Relaxed structures: In3ScAl2N6

In In3ScAl2N6, one In atom in 9 was replaced by Mg, Sn or Hg. All runs used one cell of 36 atoms, in which the atoms and the lattice relaxed.

In3ScAl2N6 (P31m), relaxed in r2SCAN:
{"group": "P31m", "cell": {"a": 5.869, "c": 5.444}, "sites": [["Al", "2b", "1/3", "2/3", 0.5017], ["In", "3c", 0, 0.3422, 0.0025], ["N", "1a", 0, 0, 0.8741], ["N", "2b", "1/3", "2/3", 0.8459], ["N", "3c", 0, 0.362, 0.4024], ["Sc", "1a", 0, 0, 0.4961]]}

In3ScAl2N6 (P31m), relaxed in r2SCAN+rVV10:
{"group": "P31m", "cell": {"a": 5.857, "c": 5.433}, "sites": [["Al", "2b", "1/3", "2/3", 0.5016], ["In", "3c", 0, 0.3422, 0.0027], ["N", "1a", 0, 0, 0.8739], ["N", "2b", "1/3", "2/3", 0.8459], ["N", "3c", 0, 0.362, 0.4025], ["Sc", "1a", 0, 0, 0.4956]]}

Mg substituting for In in In3ScAl2N6 (P31m), 1 in 9, relaxed in r2SCAN:
36
Lattice="2.9202 5.4494 -5.0484 2.9202 5.4494 5.0484 5.8369 -5.4476 0" pbc="T T T"
Al 5.825 2.708 -3.397
N 5.841 4.599 -3.368
In 7.727 0.018 -3.342
N 7.702 2.19 -3.223
In 4.843 0.028 -1.764
N 4.783 2.199 -1.824
N 4.783 7.638 -1.831
Al 2.922 2.73 -1.686
Al 8.757 2.749 -1.676
N 2.917 4.612 -1.691
In 4.856 5.468 -1.711
N 8.73 4.618 -1.632
Sc 5.831 -2.742 0
N 5.823 -0.673 0
In 2.001 0.027 0
In 7.827 0.028 0
N 2.112 2.195 0
N 7.955 2.179 0
Sc 5.857 2.748 0
N 5.898 4.8 0
Mg 7.839 5.467 0
N 7.948 7.591 0
Sc 5.878 8.11 0
N 5.853 10.201 0
N 8.73 4.618 1.632
Al 2.922 2.73 1.686
Al 8.757 2.749 1.676
N 2.917 4.612 1.691
In 4.856 5.468 1.711
In 4.843 0.028 1.764
N 4.783 2.199 1.824
N 4.783 7.638 1.831
N 7.702 2.19 3.223
In 7.727 0.018 3.342
Al 5.825 2.708 3.397
N 5.841 4.599 3.368

Mg substituting for In in In3ScAl2N6 (P31m), 1 in 9, relaxed in PBE:
36
Lattice="2.941 5.4981 -5.0855 2.941 5.4981 5.0855 5.8798 -5.4969 0" pbc="T T T"
In 7.784 0.02 -3.368
Al 5.866 2.731 -3.423
N 5.883 4.638 -3.393
N 7.762 2.213 -3.255
In 4.88 0.03 -1.775
N 4.821 2.221 -1.831
N 4.822 7.709 -1.837
Al 2.943 2.752 -1.698
Al 8.821 2.772 -1.69
N 2.938 4.651 -1.703
In 4.894 5.519 -1.72
N 8.792 4.657 -1.642
Sc 5.874 -2.765 0
N 5.867 -0.692 0
In 2.013 0.03 0
In 7.883 0.032 0
N 2.12 2.218 0
N 8.005 2.204 0
Sc 5.897 2.772 0
N 5.943 4.827 0
Mg 7.893 5.519 0
N 7.995 7.66 0
Sc 5.92 8.188 0
N 5.895 10.281 0
N 8.792 4.657 1.642
Al 2.943 2.752 1.698
Al 8.821 2.772 1.69
N 2.938 4.651 1.703
In 4.894 5.519 1.72
In 4.88 0.03 1.775
N 4.821 2.221 1.831
N 4.822 7.709 1.837
N 7.762 2.213 3.255
In 7.784 0.02 3.368
Al 5.866 2.731 3.423
N 5.883 4.638 3.393

Mg substituting for In in In3ScAl2N6 (P31m), 1 in 9, relaxed in r2SCAN+rVV10:
36
Lattice="2.9141 5.4383 -5.0375 2.9141 5.4383 5.0375 5.8243 -5.4362 0" pbc="T T T"
Al 5.813 2.702 -3.389
N 5.829 4.589 -3.361
In 7.71 0.019 -3.335
N 7.686 2.186 -3.216
In 4.833 0.029 -1.76
N 4.773 2.196 -1.819
N 4.773 7.623 -1.828
Al 2.915 2.725 -1.682
Al 8.738 2.743 -1.673
N 2.911 4.603 -1.688
In 4.846 5.458 -1.707
N 8.71 4.609 -1.627
Sc 5.818 -2.739 0
N 5.809 -0.673 0
In 1.996 0.028 0
In 7.809 0.029 0
N 2.108 2.192 0
N 7.938 2.175 0
Sc 5.845 2.742 0
N 5.888 4.792 0
Mg 7.823 5.458 0
N 7.932 7.573 0
Sc 5.865 8.09 0
N 5.842 10.178 0
N 8.71 4.609 1.627
Al 2.915 2.725 1.682
Al 8.738 2.743 1.673
N 2.911 4.603 1.688
In 4.846 5.458 1.707
In 4.833 0.029 1.76
N 4.773 2.196 1.819
N 4.773 7.623 1.828
N 7.686 2.186 3.216
In 7.71 0.019 3.335
Al 5.813 2.702 3.389
N 5.829 4.589 3.361

Sn substituting for In in In3ScAl2N6 (P31m), 1 in 9, relaxed in r2SCAN:
36
Lattice="2.9359 5.4623 -5.0865 2.9359 5.4623 5.0865 5.8748 -5.4639 0" pbc="T T T"
Al 5.882 2.734 -3.371
N 5.865 4.603 -3.397
In 7.822 0.022 -3.34
N 7.752 2.208 -3.239
N 4.809 2.197 -1.834
N 4.803 7.675 -1.836
In 4.858 0.01 -1.726
Al 2.933 2.746 -1.692
Al 8.805 2.735 -1.689
N 2.942 4.621 -1.691
N 8.789 4.639 -1.654
In 4.871 5.483 -1.747
Sc 5.878 -2.752 0
N 5.879 -0.699 0
In 2.004 0.018 0
In 7.884 0.018 0
N 2.122 2.2 0
N 7.986 2.212 0
Sc 5.867 2.689 0
N 5.936 4.789 0
Sn 7.889 5.461 0
N 8.012 7.583 0
Sc 5.853 8.181 0
N 5.865 10.224 0
In 4.858 0.01 1.726
Al 2.933 2.746 1.692
Al 8.805 2.735 1.689
N 2.942 4.621 1.691
N 8.789 4.639 1.654
In 4.871 5.483 1.747
N 4.809 2.197 1.834
N 4.803 7.675 1.836
N 7.752 2.208 3.239
In 7.822 0.022 3.34
Al 5.882 2.734 3.371
N 5.865 4.603 3.397

Sn substituting for In in In3ScAl2N6 (P31m), 1 in 9, relaxed in PBE:
36
Lattice="2.9582 5.5107 -5.125 2.9582 5.5107 5.125 5.9193 -5.5123 0" pbc="T T T"
In 7.882 0.024 -3.368
Al 5.927 2.756 -3.396
N 5.91 4.643 -3.422
N 7.815 2.231 -3.271
N 4.85 2.221 -1.84
In 4.909 5.533 -1.759
N 4.843 7.746 -1.843
In 4.895 0.013 -1.737
Al 2.955 2.769 -1.705
Al 8.872 2.757 -1.702
N 2.963 4.661 -1.703
N 8.857 4.678 -1.67
Sc 5.923 -2.773 0
N 5.923 -0.717 0
In 2.017 0.019 0
In 7.942 0.02 0
N 2.129 2.223 0
N 8.038 2.235 0
Sc 5.913 2.716 0
N 5.98 4.819 0
Sn 7.948 5.51 0
N 8.063 7.656 0
Sc 5.896 8.255 0
N 5.91 10.301 0
In 4.895 0.013 1.737
Al 2.955 2.769 1.705
Al 8.872 2.757 1.702
N 2.963 4.661 1.703
N 8.857 4.678 1.67
N 4.85 2.221 1.84
In 4.909 5.533 1.759
N 4.843 7.746 1.843
N 7.815 2.231 3.271
In 7.882 0.024 3.368
Al 5.927 2.756 3.396
N 5.91 4.643 3.422

Sn substituting for In in In3ScAl2N6 (P31m), 1 in 9, relaxed in r2SCAN+rVV10:
36
Lattice="2.9295 5.4509 -5.0752 2.9295 5.4509 5.0752 5.862 -5.4524 0" pbc="T T T"
Al 5.869 2.728 -3.364
N 5.852 4.594 -3.389
In 7.804 0.023 -3.333
N 7.735 2.204 -3.232
N 4.798 2.193 -1.831
N 4.792 7.659 -1.832
In 4.847 0.01 -1.722
Al 2.927 2.74 -1.689
Al 8.786 2.729 -1.686
N 2.935 4.612 -1.687
N 8.771 4.63 -1.652
In 4.861 5.472 -1.742
Sc 5.865 -2.749 0
N 5.867 -0.699 0
In 1.999 0.019 0
In 7.867 0.02 0
N 2.118 2.195 0
N 7.969 2.209 0
Sc 5.854 2.68 0
N 5.922 4.777 0
Sn 7.872 5.45 0
N 7.994 7.568 0
Sc 5.841 8.161 0
N 5.852 10.202 0
In 4.847 0.01 1.722
Al 2.927 2.74 1.689
Al 8.786 2.729 1.686
N 2.935 4.612 1.687
N 8.771 4.63 1.652
In 4.861 5.472 1.742
N 4.798 2.193 1.831
N 4.792 7.659 1.832
N 7.735 2.204 3.232
In 7.804 0.023 3.333
Al 5.869 2.728 3.364
N 5.852 4.594 3.389

Hg substituting for In in In3ScAl2N6 (P31m), 1 in 9, spin-polarized, relaxed in r2SCAN:
36
Lattice="2.9376 5.5055 -5.0635 2.9376 5.5055 5.0635 5.847 -5.4902 0" pbc="T T T"
In 7.766 0.037 -3.356
Al 5.873 2.803 -3.366
N 5.879 4.681 -3.358
N 7.73 2.211 -3.232
In 4.857 0.044 -1.764
N 4.807 2.216 -1.841
N 4.82 7.699 -1.829
Al 8.796 2.735 -1.677
Al 2.936 2.755 -1.693
N 2.923 4.641 -1.706
N 8.819 4.605 -1.713
In 4.855 5.527 -1.727
Sc 5.849 -2.75 0
N 5.838 -0.676 0
In 2.018 0.019 0
In 7.856 0 0
N 2.124 2.212 0
N 7.997 2.172 0
Sc 5.876 2.709 0
N 5.776 4.733 0
Hg 7.802 5.691 0
N 8.004 7.894 0
Sc 5.887 8.255 0
N 5.888 10.325 0
Al 8.796 2.735 1.677
Al 2.936 2.755 1.693
N 2.923 4.641 1.706
N 8.819 4.605 1.713
In 4.855 5.527 1.727
In 4.857 0.044 1.764
N 4.807 2.216 1.841
N 4.82 7.699 1.829
N 7.73 2.211 3.232
In 7.766 0.037 3.356
Al 5.873 2.803 3.366
N 5.879 4.681 3.358

Hg substituting for In in In3ScAl2N6 (P31m), 1 in 9, spin-polarized, relaxed in PBE:
36
Lattice="2.9574 5.5515 -5.1039 2.9574 5.5515 5.1039 5.8911 -5.5386 0" pbc="T T T"
In 7.823 0.036 -3.383
Al 5.913 2.821 -3.395
N 5.919 4.716 -3.387
N 7.789 2.231 -3.266
In 4.893 0.044 -1.774
N 4.845 2.237 -1.847
N 4.856 7.768 -1.838
Al 2.957 2.777 -1.705
Al 8.859 2.757 -1.693
N 8.881 4.641 -1.732
N 2.945 4.679 -1.717
In 4.892 5.577 -1.74
Sc 5.893 -2.774 0
N 5.882 -0.697 0
In 2.028 0.02 0
In 7.911 0.004 0
N 2.13 2.233 0
N 8.047 2.196 0
Sc 5.917 2.736 0
N 5.817 4.766 0
Hg 7.865 5.73 0
N 8.049 7.957 0
Sc 5.927 8.323 0
N 5.925 10.397 0
Al 2.957 2.777 1.705
Al 8.859 2.757 1.693
N 8.881 4.641 1.732
N 2.945 4.679 1.717
In 4.892 5.577 1.74
In 4.893 0.044 1.774
N 4.845 2.237 1.847
N 4.856 7.768 1.838
N 7.789 2.231 3.266
In 7.823 0.036 3.383
Al 5.913 2.821 3.395
N 5.919 4.716 3.387

Hg substituting for In in In3ScAl2N6 (P31m), 1 in 9, spin-polarized, relaxed in r2SCAN+rVV10:
36
Lattice="2.9314 5.495 -5.0512 2.9314 5.495 5.0512 5.8322 -5.4786 0" pbc="T T T"
Al 5.86 2.799 -3.357
In 7.747 0.04 -3.348
N 5.866 4.673 -3.35
N 7.712 2.208 -3.223
In 4.846 0.045 -1.761
N 4.796 2.212 -1.837
N 4.809 7.684 -1.824
Al 2.93 2.75 -1.689
Al 8.775 2.73 -1.672
N 2.917 4.632 -1.703
N 8.797 4.597 -1.705
In 4.844 5.518 -1.722
Sc 5.835 -2.745 0
N 5.823 -0.674 0
In 2.013 0.02 0
In 7.837 0.001 0
N 2.119 2.208 0
N 7.978 2.168 0
Sc 5.863 2.7 0
N 5.765 4.722 0
Hg 7.78 5.685 0
N 7.988 7.881 0
Sc 5.875 8.238 0
N 5.876 10.305 0
Al 2.93 2.75 1.689
Al 8.775 2.73 1.672
N 2.917 4.632 1.703
N 8.797 4.597 1.705
In 4.844 5.518 1.722
In 4.846 0.045 1.761
N 4.796 2.212 1.837
N 4.809 7.684 1.824
N 7.712 2.208 3.223
In 7.747 0.04 3.348
N 5.866 4.673 3.35
Al 5.86 2.799 3.357
